Relaxed structures: MgSc2Zn

Films of MgSc2Zn with (110) faces were cut to different thicknesses. Each has the bulk's composition, and bare surfaces. The in-plane lattice was held at the bulk's, and all atoms relaxed.

MgSc2Zn (P4mm), relaxed in r2SCAN:
{"group": "P4mm", "cell": {"a": 3.155, "c": 8.463}, "sites": [["Mg", "1a", 0, 0, 0.43], ["Sc", "1a", 0, 0, 0.0025], ["Sc", "1b", 0.5, 0.5, 0.7145], ["Zn", "1b", 0.5, 0.5, 0.2199]]}

The (110) surface of MgSc2Zn (P4mm), 4.4 Å film, relaxed in r2SCAN:
8
Lattice="8.4634 0 0 0 4.4623 0 0 0 15.2126" pbc="T T F"
Mg 4.809 2.231 6.461
Sc 2.413 0 6.603
Zn 6.605 0 6.65
Sc 8.459 2.231 6.562
Sc 2.413 2.231 8.609
Zn 6.605 2.231 8.563
Sc 8.459 0 8.65
Mg 4.809 0 8.752

The (110) surface of MgSc2Zn (P4mm), 4.4 Å film, relaxed in PBEsol:
8
Lattice="8.3742 0 0 0 4.4241 0 0 0 15.2126" pbc="T T F"
Mg 4.724 2.212 6.461
Sc 2.371 0 6.603
Sc 0.026 2.212 6.565
Zn 6.554 0 6.682
Zn 6.554 2.212 8.53
Sc 0.026 0 8.648
Sc 2.371 2.212 8.61
Mg 4.724 0 8.752

The (110) surface of MgSc2Zn (P4mm), 6.6 Å film, relaxed in r2SCAN:
12
Lattice="8.4634 0 0 0 4.4623 0 0 0 17.4252" pbc="T T F"
Mg 4.848 2.231 6.548
Sc 8.381 2.231 6.497
Sc 2.477 0 6.568
Zn 6.577 0 6.695
Sc 0.121 0 8.713
Mg 4.721 0 8.713
Sc 2.275 2.231 8.713
Zn 6.707 2.231 8.713
Zn 6.577 0 10.73
Sc 2.477 0 10.857
Mg 4.848 2.231 10.877
Sc 8.381 2.231 10.928

The (110) surface of MgSc2Zn (P4mm), 6.6 Å film, relaxed in PBEsol:
12
Lattice="8.3742 0 0 0 4.4241 0 0 0 17.4252" pbc="T T F"
Mg 4.779 2.212 6.548
Sc 8.313 2.212 6.516
Sc 2.429 0 6.584
Zn 6.529 0 6.739
Sc 0.149 0 8.713
Mg 4.637 0 8.713
Sc 2.236 2.212 8.713
Zn 6.654 2.212 8.713
Zn 6.529 0 10.687
Sc 2.429 0 10.842
Mg 4.779 2.212 10.878
Sc 8.313 2.212 10.91

The (110) surface of MgSc2Zn (P4mm), 8.9 Å film, relaxed in r2SCAN:
16
Lattice="8.4634 0 0 0 4.4623 0 0 0 19.6378" pbc="T T F"
Sc 2.459 0 6.517
Mg 4.871 2.231 6.52
Sc 8.369 2.231 6.493
Zn 6.568 0 6.615
Sc 0.048 0 8.63
Sc 2.364 2.231 8.638
Mg 4.777 0 8.742
Zn 6.65 2.231 8.733
Zn 6.65 0 10.905
Mg 4.777 2.231 10.895
Sc 2.364 0 11
Sc 0.048 2.231 11.007
Zn 6.568 2.231 13.023
Mg 4.871 0 13.118
Sc 8.369 0 13.144
Sc 2.459 2.231 13.121

The (110) surface of MgSc2Zn (P4mm), 8.9 Å film, relaxed in PBEsol:
16
Lattice="8.3742 0 0 0 4.4241 0 0 0 19.6378" pbc="T T F"
Sc 2.414 0 6.543
Mg 4.798 2.212 6.543
Sc 8.304 2.212 6.525
Zn 6.523 0 6.668
Sc 0.079 0 8.651
Sc 2.312 2.212 8.655
Mg 4.697 0 8.753
Zn 6.599 2.212 8.75
Zn 6.599 0 10.887
Mg 4.697 2.212 10.885
Sc 2.312 0 10.983
Sc 0.079 2.212 10.987
Zn 6.523 2.212 12.97
Mg 4.798 0 13.094
Sc 8.304 0 13.113
Sc 2.414 2.212 13.095

The (110) surface of MgSc2Zn (P4mm), 11.1 Å film, relaxed in r2SCAN:
20
Lattice="8.4634 0 0 0 4.4623 0 0 0 21.8503" pbc="T T F"
Sc 2.48 0 6.524
Mg 4.862 2.231 6.477
Sc 8.366 2.231 6.479
Zn 6.556 0 6.61
Sc 0.034 0 8.633
Sc 2.365 2.231 8.629
Mg 4.793 0 8.747
Zn 6.636 2.231 8.684
Sc 2.427 0 10.925
Zn 6.619 0 10.925
Mg 4.83 2.231 10.925
Sc 8.435 2.231 10.925
Mg 4.793 0 13.103
Sc 0.034 0 13.217
Sc 2.365 2.231 13.221
Zn 6.636 2.231 13.166
Zn 6.556 0 15.241
Sc 2.48 0 15.326
Mg 4.862 2.231 15.373
Sc 8.366 2.231 15.372

The (110) surface of MgSc2Zn (P4mm), 11.1 Å film, relaxed in PBEsol:
20
Lattice="8.3742 0 0 0 4.4241 0 0 0 21.8503" pbc="T T F"
Mg 4.789 2.212 6.514
Sc 8.303 2.212 6.52
Sc 2.428 0 6.563
Zn 6.513 0 6.674
Sc 0.068 0 8.659
Sc 2.311 2.212 8.655
Zn 6.588 2.212 8.714
Mg 4.712 0 8.772
Sc 2.363 0 10.925
Zn 6.576 0 10.925
Sc 0.014 2.212 10.925
Mg 4.753 2.212 10.925
Mg 4.712 0 13.078
Zn 6.588 2.212 13.136
Sc 0.068 0 13.191
Sc 2.311 2.212 13.196
Zn 6.513 0 15.177
Sc 2.428 0 15.288
Mg 4.789 2.212 15.337
Sc 8.303 2.212 15.33
